Relaxed structures: K2MgC2O6

In K2MgC2O6, one C atom in 8 was replaced by B or Al. All runs used one cell of 44 atoms, in which the atoms and the lattice relaxed.

K2MgC2O6 (R-3m), relaxed in r2SCAN+D3(BJ):
{"group": "R-3m", "cell": {"a": 5.14, "c": 16.968}, "sites": [["C", "6c", 0, 0, 0.4045], ["K", "6c", 0, 0, 0.2102], ["Mg", "3a", 0, 0, 0], ["O", "18h", 0.0442, 0.5221, 0.2609]]}

B substituting for C in K2MgC2O6 (R-3m), 1 in 8, spin-polarized, relaxed in r2SCAN:
{"group": "R3m", "cell": {"a": 10.336, "c": 17.19}, "sites": [["B", "3a", 0, 0, 0.9036], ["C", "3a", 0, 0, 0.0966], ["C", "9b", 0.0006, 0.5003, 0.0957], ["C", "9b", 0.167, 0.3341, 0.2372], ["K", "3a", 0, 0, 0.2896], ["K", "3a", 0, 0, 0.7122], ["K", "9b", 0.0007, 0.5003, 0.7098], ["K", "9b", 0.0017, 0.5009, 0.2909], ["Mg", "3a", 0, 0, 0.4997], ["Mg", "9b", 0.1668, 0.3337, 0.8335], ["O", "9b", 0.076, 0.152, 0.9049], ["O", "9b", 0.0944, 0.1887, 0.428], ["O", "9b", 0.1439, 0.072, 0.0954], ["O", "9b", 0.1887, 0.0943, 0.572], ["O", "18c", 0.0233, 0.262, 0.2385], ["O", "18c", 0.0943, 0.4046, 0.4276]]}

B substituting for C in K2MgC2O6 (R-3m), 1 in 8, spin-polarized, relaxed in PBEsol:
{"group": "R3m", "cell": {"a": 10.332, "c": 17.222}, "sites": [["B", "3a", 0, 0, 0.4044], ["C", "3a", 0, 0, 0.5974], ["C", "9b", 0.0008, 0.5004, 0.5951], ["C", "9b", 0.1671, 0.3342, 0.7374], ["K", "3a", 0, 0, 0.2136], ["K", "3a", 0, 0, 0.7888], ["K", "9b", 0.0021, 0.501, 0.2099], ["K", "9b", 0.1667, 0.3334, 0.123], ["Mg", "3a", 0, 0, 0.9994], ["Mg", "9b", 0.0015, 0.5008, 0.0007], ["O", "9b", 0.0765, 0.153, 0.4057], ["O", "9b", 0.094, 0.188, 0.9273], ["O", "9b", 0.1444, 0.0722, 0.5963], ["O", "9b", 0.188, 0.094, 0.0717], ["O", "18c", 0.023, 0.262, 0.7388], ["O", "18c", 0.0939, 0.4045, 0.9271]]}

B substituting for C in K2MgC2O6 (R-3m), 1 in 8, spin-polarized, relaxed in r2SCAN+D3(BJ):
{"group": "R3m", "cell": {"a": 10.31, "c": 16.977}, "sites": [["B", "3a", 0, 0, 0.4041], ["C", "3a", 0, 0, 0.596], ["C", "9b", 0.0006, 0.5003, 0.5953], ["C", "9b", 0.167, 0.3341, 0.7377], ["K", "3a", 0, 0, 0.212], ["K", "3a", 0, 0, 0.7895], ["K", "9b", 0.0005, 0.5002, 0.21], ["K", "9b", 0.0016, 0.5008, 0.7909], ["Mg", "3a", 0, 0, 0.9998], ["Mg", "9b", 0.1669, 0.3337, 0.3334], ["O", "9b", 0.0761, 0.1521, 0.4053], ["O", "9b", 0.0943, 0.1885, 0.9276], ["O", "9b", 0.1442, 0.0721, 0.5948], ["O", "9b", 0.1884, 0.0942, 0.0725], ["O", "18c", 0.023, 0.2619, 0.7388], ["O", "18c", 0.0942, 0.4048, 0.9272]]}

B substituting for C in K2MgC2O6 (R-3m), 1 in 8, spin-polarized, relaxed in HSE06:
{"group": "R3m", "cell": {"a": 10.339, "c": 17.617}, "sites": [["B", "3a", 0, 0, 0.9023], ["C", "3a", 0, 0, 0.0971], ["C", "9b", 0.0004, 0.5002, 0.0969], ["C", "9b", 0.167, 0.334, 0.236], ["K", "3a", 0, 0, 0.2888], ["K", "3a", 0, 0, 0.7134], ["K", "9b", 0.0043, 0.5022, 0.291], ["K", "9b", 0.1667, 0.3335, 0.0439], ["Mg", "3a", 0, 0, 0.5], ["Mg", "9b", 0.1676, 0.3352, 0.8332], ["O", "9b", 0.0755, 0.151, 0.9037], ["O", "9b", 0.0948, 0.1896, 0.4293], ["O", "9b", 0.1432, 0.0716, 0.0958], ["O", "9b", 0.1894, 0.0947, 0.571], ["O", "18c", 0.0238, 0.2623, 0.2372], ["O", "18c", 0.0948, 0.4046, 0.4288]]}

Al substituting for C in K2MgC2O6 (R-3m), 1 in 8, spin-polarized, relaxed in r2SCAN:
{"group": "R3m", "cell": {"a": 10.494, "c": 17.173}, "sites": [["Al", "3a", 0, 0, 0.909], ["C", "3a", 0, 0, 0.0978], ["C", "9b", 0.1672, 0.3344, 0.4285], ["C", "9b", 0.1682, 0.3364, 0.2352], ["K", "3a", 0, 0, 0.2873], ["K", "3a", 0, 0, 0.7064], ["K", "9b", 0.005, 0.5025, 0.2895], ["K", "9b", 0.1672, 0.3344, 0.0458], ["Mg", "3a", 0, 0, 0.4978], ["Mg", "9b", 0.1689, 0.3379, 0.834], ["O", "9b", 0.0917, 0.1834, 0.913], ["O", "9b", 0.096, 0.192, 0.4278], ["O", "9b", 0.1418, 0.0709, 0.0964], ["O", "9b", 0.188, 0.094, 0.5702], ["O", "18c", 0.0273, 0.2653, 0.2362], ["O", "18c", 0.0964, 0.4056, 0.4272]]}

Al substituting for C in K2MgC2O6 (R-3m), 1 in 8, spin-polarized, relaxed in PBEsol:
{"group": "R3m", "cell": {"a": 10.493, "c": 17.213}, "sites": [["Al", "3a", 0, 0, 0.9102], ["C", "3a", 0, 0, 0.0983], ["C", "9b", 0.1672, 0.3343, 0.4283], ["C", "9b", 0.1684, 0.3368, 0.2351], ["K", "3a", 0, 0, 0.286], ["K", "3a", 0, 0, 0.7073], ["K", "9b", 0.0002, 0.5001, 0.7128], ["K", "9b", 0.0037, 0.5019, 0.2882], ["Mg", "3a", 0, 0, 0.4974], ["Mg", "9b", 0.1682, 0.3364, 0.8343], ["O", "9b", 0.0922, 0.1844, 0.9143], ["O", "9b", 0.0958, 0.1915, 0.4274], ["O", "9b", 0.1423, 0.0711, 0.0971], ["O", "9b", 0.1871, 0.0936, 0.5701], ["O", "18c", 0.0271, 0.2656, 0.2361], ["O", "18c", 0.0962, 0.4057, 0.427]]}

Al substituting for C in K2MgC2O6 (R-3m), 1 in 8, spin-polarized, relaxed in r2SCAN+D3(BJ):
{"group": "R3m", "cell": {"a": 10.465, "c": 16.959}, "sites": [["Al", "3a", 0, 0, 0.9095], ["C", "3a", 0, 0, 0.097], ["C", "9b", 0.1672, 0.3344, 0.4281], ["C", "9b", 0.1681, 0.3362, 0.2357], ["K", "3a", 0, 0, 0.2876], ["K", "3a", 0, 0, 0.7065], ["K", "9b", 0.005, 0.5025, 0.2896], ["K", "9b", 0.1675, 0.335, 0.0462], ["Mg", "3a", 0, 0, 0.4979], ["Mg", "9b", 0.1691, 0.3382, 0.8338], ["O", "9b", 0.0918, 0.1835, 0.9133], ["O", "9b", 0.0958, 0.1917, 0.4274], ["O", "9b", 0.1421, 0.0711, 0.0956], ["O", "9b", 0.1879, 0.094, 0.5706], ["O", "18c", 0.0269, 0.265, 0.2367], ["O", "18c", 0.0963, 0.4057, 0.4267]]}

Al substituting for C in K2MgC2O6 (R-3m), 1 in 8, spin-polarized, relaxed in HSE06:
{"group": "R3m", "cell": {"a": 10.488, "c": 17.578}, "sites": [["Al", "3a", 0, 0, 0.4066], ["C", "3a", 0, 0, 0.5968], ["C", "9b", 0.1675, 0.3349, 0.9302], ["C", "9b", 0.168, 0.336, 0.7342], ["K", "3a", 0, 0, 0.207], ["K", "3a", 0, 0, 0.7864], ["K", "9b", 0.01, 0.505, 0.7905], ["K", "9b", 0.1678, 0.3357, 0.5462], ["Mg", "3a", 0, 0, 0.9986], ["Mg", "9b", 0.1707, 0.3414, 0.3335], ["O", "9b", 0.0914, 0.1828, 0.4113], ["O", "9b", 0.0966, 0.1932, 0.9293], ["O", "9b", 0.1413, 0.0706, 0.5954], ["O", "9b", 0.1888, 0.0944, 0.0699], ["O", "18c", 0.0274, 0.2653, 0.7349], ["O", "18c", 0.0972, 0.4061, 0.9289]]}
